Relaxed structures: GeSi2N4

Biaxial strain was applied to GeSi2N4 in the (010) plane. Positive strain is tensile. Indices refer to the conventional cell of the ordered crystal (Pm). On the hexagonal axes of the simpler crystal in which Si and Ge aren't told apart, (010) is of the type {0001}. The atoms and the rest of the lattice relaxed, so that the only stress is the imposed one.

GeSi2N4 (Pm), -0.75% biaxial strain in the (010) plane, relaxed in PBE (VASP):
{"group": "Pm", "cell": {"a": 7.727, "b": 2.994, "c": 7.756, "beta": 119.67}, "sites": [["Ge", "1b", 0.4007, 0.5, 0.1714], ["Ge", "1b", 0.8307, 0.5, 0.2304], ["N", "1a", 0.3138, 0, 0.0174], ["N", "1a", 0.333, 0, 0.6687], ["N", "1a", 0.7045, 0, 0.674], ["N", "1a", 0.9835, 0, 0.2985], ["N", "1b", 0.0287, 0.5, 0.6948], ["N", "1b", 0.3066, 0.5, 0.3481], ["N", "1b", 0.6594, 0.5, 0.9582], ["N", "1b", 0.6703, 0.5, 0.3425], ["Si", "1a", 0.1689, 0, 0.7612], ["Si", "1a", 0.2396, 0, 0.4151], ["Si", "1a", 0.5907, 0, 0.8217], ["Si", "1b", 0.7696, 0.5, 0.598]]}

GeSi2N4 (Pm), -1.5% biaxial strain in the (010) plane, relaxed in PBE (VASP):
{"group": "Pm", "cell": {"a": 7.668, "b": 3.004, "c": 7.698, "beta": 119.67}, "sites": [["Ge", "1b", 0.4002, 0.5, 0.1701], ["Ge", "1b", 0.8322, 0.5, 0.2311], ["N", "1a", 0.312, 0, 0.0173], ["N", "1a", 0.333, 0, 0.669], ["N", "1a", 0.705, 0, 0.6747], ["N", "1a", 0.9839, 0, 0.2972], ["N", "1b", 0.0284, 0.5, 0.6943], ["N", "1b", 0.308, 0.5, 0.3492], ["N", "1b", 0.6589, 0.5, 0.9585], ["N", "1b", 0.6703, 0.5, 0.3422], ["Si", "1a", 0.1674, 0, 0.7602], ["Si", "1a", 0.241, 0, 0.4151], ["Si", "1a", 0.591, 0, 0.823], ["Si", "1b", 0.7687, 0.5, 0.5983]]}

GeSi2N4 (Pm), -2.25% biaxial strain in the (010) plane, relaxed in PBE (VASP):
{"group": "Pm", "cell": {"a": 7.61, "b": 3.015, "c": 7.639, "beta": 119.67}, "sites": [["Ge", "1b", 0.3996, 0.5, 0.1686], ["Ge", "1b", 0.8339, 0.5, 0.2318], ["N", "1a", 0.31, 0, 0.0173], ["N", "1a", 0.3329, 0, 0.6693], ["N", "1a", 0.7055, 0, 0.6755], ["N", "1a", 0.9844, 0, 0.2955], ["N", "1b", 0.028, 0.5, 0.6936], ["N", "1b", 0.3096, 0.5, 0.3505], ["N", "1b", 0.6583, 0.5, 0.9587], ["N", "1b", 0.6704, 0.5, 0.3419], ["Si", "1a", 0.1657, 0, 0.7592], ["Si", "1a", 0.2426, 0, 0.415], ["Si", "1a", 0.5913, 0, 0.8243], ["Si", "1b", 0.7677, 0.5, 0.5986]]}

GeSi2N4 (Pm), -2.25% biaxial strain in the (010) plane, other dimensions held, relaxed in PBE (VASP):
{"group": "Pm", "cell": {"a": 7.61, "b": 2.984, "c": 7.639, "beta": 119.67}, "sites": [["Ge", "1b", 0.4001, 0.5, 0.1683], ["Ge", "1b", 0.8341, 0.5, 0.2326], ["N", "1a", 0.3091, 0, 0.0159], ["N", "1a", 0.3329, 0, 0.6694], ["N", "1a", 0.7048, 0, 0.6761], ["N", "1a", 0.9858, 0, 0.2961], ["N", "1b", 0.0266, 0.5, 0.6918], ["N", "1b", 0.3116, 0.5, 0.3509], ["N", "1b", 0.658, 0.5, 0.9602], ["N", "1b", 0.6704, 0.5, 0.3419], ["Si", "1a", 0.1653, 0, 0.7582], ["Si", "1a", 0.2436, 0, 0.4156], ["Si", "1a", 0.5908, 0, 0.8248], ["Si", "1b", 0.7669, 0.5, 0.5982]]}
